Relaxed structures: AgCd2AlS4

Biaxial strain was applied to AgCd2AlS4 in the (001) plane. Positive strain is tensile. The atoms and the rest of the lattice relaxed, so that the only stress is the imposed one.

AgCd2AlS4 (Pmn21), +1% biaxial strain in the (001) plane, relaxed in PBEsol (VASP):
{"group": "Pmn2_1", "cell": {"a": 8.127, "b": 6.936, "c": 6.516}, "sites": [["Ag", "2a", 0, 0.6563, 0.4935], ["Al", "2a", 0, 0.3243, 0.9915], ["Cd", "4b", 0.2462, 0.8263, 0.9888], ["S", "2a", 0, 0.322, 0.6445], ["S", "2a", 0, 0.6331, 0.1074], ["S", "4b", 0.234, 0.1773, 0.1006]]}

AgCd2AlS4 (Pmn21), +2% biaxial strain in the (001) plane, relaxed in PBEsol (VASP):
{"group": "Pmn2_1", "cell": {"a": 8.208, "b": 7.005, "c": 6.459}, "sites": [["Ag", "2a", 0, 0.6566, 0.4971], ["Al", "2a", 0, 0.3242, 0.9917], ["Cd", "4b", 0.2453, 0.8265, 0.9913], ["S", "2a", 0, 0.3215, 0.6413], ["S", "2a", 0, 0.6323, 0.1058], ["S", "4b", 0.2332, 0.1773, 0.0987]]}

AgCd2AlS4 (Pmn21), +3% biaxial strain in the (001) plane, relaxed in PBEsol (VASP):
{"group": "Pmn2_1", "cell": {"a": 8.288, "b": 7.073, "c": 6.402}, "sites": [["Ag", "2a", 0, 0.6564, 0.5001], ["Al", "2a", 0, 0.3242, 0.9921], ["Cd", "4b", 0.2446, 0.8267, 0.9937], ["S", "2a", 0, 0.3211, 0.6384], ["S", "2a", 0, 0.6317, 0.104], ["S", "4b", 0.2324, 0.1772, 0.0969]]}

AgCd2AlS4 (Pmn21), +3% biaxial strain in the (001) plane, other dimensions held, relaxed in PBEsol (VASP):
{"group": "Pmn2_1", "cell": {"a": 8.288, "b": 7.073, "c": 6.575}, "sites": [["Ag", "2a", 0, 0.6538, 0.4935], ["Al", "2a", 0, 0.3241, 0.9919], ["Cd", "4b", 0.2463, 0.8266, 0.9905], ["S", "2a", 0, 0.3208, 0.6443], ["S", "2a", 0, 0.6322, 0.1045], ["S", "4b", 0.2322, 0.1774, 0.1003]]}
